Relaxed structures: AlSb

In AlSb, every Al atom was replaced by B, Ga or In. Each began in the structure of AlSb, and the atoms and the lattice relaxed within its symmetry.

AlSb (Pmmn), relaxed in LDA (CP2K):
{"group": "Pmmn", "origin": 2, "cell": {"a": 3.975, "b": 5.605, "c": 4.053}, "sites": [["Al", "2a", 0.25, 0.25, 0.7902], ["Sb", "2b", 0.25, 0.75, 0.7142]]}

BSb (I4/mmm), relaxed in PBE (VASP):
{"group": "I4/mmm", "cell": {"a": 3.55, "c": 5.005}, "sites": [["B", "2a", 0, 0, 0], ["Sb", "2b", 0, 0, 0.5]]}

BSb (I4/mmm), relaxed in LDA (CP2K):
{"group": "I4/mmm", "cell": {"a": 3.509, "c": 4.934}, "sites": [["B", "2a", 0, 0, 0], ["Sb", "2b", 0, 0, 0.5]]}

GaSb (Pmmn), relaxed in PBE (VASP) (doubtful):
{"group": "Pmmn", "origin": 2, "cell": {"a": 4.064, "b": 5.706, "c": 4.173}, "sites": [["Ga", "2a", 0.25, 0.25, 0.8367], ["Sb", "2b", 0.25, 0.75, 0.6724]]}

GaSb (Pmmn), relaxed in LDA (CP2K) (doubtful: the cells may differ in a second way, such as a distortion that only some of them made, so their differences needn't come from the stated change):
{"group": "Pmmn", "origin": 2, "cell": {"a": 3.956, "b": 5.681, "c": 4.045}, "sites": [["Ga", "2a", 0.25, 0.25, 0.7414], ["Sb", "2b", 0.25, 0.75, 0.7577]]}

InSb (Pmmn), relaxed in PBE (VASP):
{"group": "Pmmn", "origin": 2, "cell": {"a": 4.317, "b": 6.084, "c": 4.394}, "sites": [["In", "2a", 0.25, 0.25, 0.8099], ["Sb", "2b", 0.25, 0.75, 0.6952]]}

GaSb (Pmmn), held on the lattice of AlSb, relaxed in PBE (VASP):
{"group": "Pmmn", "origin": 2, "cell": {"a": 4.05, "b": 5.685, "c": 4.136}, "sites": [["Ga", "2a", 0.25, 0.25, 0.8342], ["Sb", "2b", 0.25, 0.75, 0.6742]]}

GaSb (Pmmn), held on the lattice of AlSb, relaxed in LDA (CP2K):
{"group": "Pmmn", "origin": 2, "cell": {"a": 3.975, "b": 5.604, "c": 4.054}, "sites": [["Ga", "2a", 0.25, 0.25, 0.7902], ["Sb", "2b", 0.25, 0.75, 0.7131]]}
